Relaxed structures: ZrO2

The amount of Cd in ZrO2 was varied, by putting it in place of one Zr atom in cells of 24 and 12 atoms. In each cell the atoms and the lattice relaxed.

Cd substituting for Zr in ZrO2 (Pca21), 12.5% Cd, spin-polarized, relaxed in r2SCAN:
24
Lattice="-0.044 5.1692 5.1946 -0.0009 -5.0611 5.0878 5.3047 -5.1374 -0.0763" pbc="T T T"
O 4.066 -4.9 1.161
O 1.338 -0.198 1.236
O 3.303 -2.211 1.799
O 0.662 -2.965 2.401
Zr 5.099 -6.217 2.547
Zr 2.529 -3.962 2.485
O 3.827 -4.967 3.712
O 1.329 -0.269 3.776
O 4.552 -2.058 4.319
O 4.537 -7.253 4.418
O 1.97 -2.909 4.364
O 2.007 2.238 4.394
Zr 0.148 -3.893 4.992
Zr 2.787 -6.212 5.066
Zr 2.813 -1.081 5.085
Cd 0.139 1.331 5.208
O 3.966 -4.897 6.358
O 1.406 -0.117 6.426
O 0.702 -2.833 6.901
O 3.386 -2.171 6.895
Zr 5.112 -6.269 7.558
Zr 2.435 -3.887 7.592
O 3.878 -4.791 8.896
O 1.194 -0.151 8.975

Cd substituting for Zr in ZrO2 (Pca21), 12.5% Cd, spin-polarized, relaxed in PBEsol:
24
Lattice="-0.0059 5.1006 5.1465 -0.0026 -5.056 5.1025 5.2651 -5.08 -0.0263" pbc="T T T"
O 4.027 -4.858 1.225
O 1.356 -0.206 1.254
O 3.323 -2.193 1.809
Zr 2.479 -3.907 2.537
Zr 5.081 -6.188 2.564
O 3.782 -4.942 3.763
O 1.323 -0.274 3.789
O 4.534 -2.061 4.337
O 2.021 2.219 4.341
O 4.554 -7.231 4.418
O 1.97 -2.915 4.434
Zr 2.776 -6.204 5.076
Zr 0.159 -3.893 5.059
Zr 2.801 -1.124 5.088
Cd 0.182 1.291 5.21
O 3.961 -4.892 6.391
O 1.425 -0.2 6.443
O 0.692 -2.869 6.929
O 3.345 -2.165 6.93
O 0.689 2.218 7.274
Zr 5.089 -6.229 7.603
Zr 2.436 -3.898 7.625
O 3.877 -4.81 8.928
O 1.2 -0.174 8.963

Cd substituting for Zr in ZrO2 (Pca21), 25% Cd, spin-polarized, relaxed in r2SCAN:
12
Lattice="-0.0666 5.1956 0.0024 0.0151 0.0023 5.2483 5.2402 -0.0688 0.016" pbc="T T T"
Cd 0.153 1.272 0.026
O 3.929 0.098 1.335
O 1.297 4.947 1.391
O 3.34 2.819 1.837
O 0.773 2.342 2.044
Zr 2.479 1.103 2.62
Zr 4.956 4.012 2.624
O 3.776 0.068 3.873
O 1.171 4.88 3.945
O 2.171 2.231 4.457
O 4.405 2.955 4.482
Zr 2.688 4.05 5.254

Cd substituting for Zr in ZrO2 (Pca21), 25% Cd, spin-polarized, relaxed in PBEsol:
12
Lattice="-0.0282 5.1432 0.0274 0.007 0.0276 5.1958 5.2467 -0.0292 0.0074" pbc="T T T"
Cd 0.177 1.277 0.051
O 3.939 0.151 1.299
O 1.349 4.906 1.393
O 3.359 2.857 1.814
O 0.751 2.289 2.077
Zr 2.468 1.154 2.576
Zr 5.006 3.995 2.608
O 3.781 0.124 3.834
O 1.221 4.85 3.922
O 2.125 2.23 4.422
O 4.439 2.986 4.437
Zr 2.741 4.043 5.216
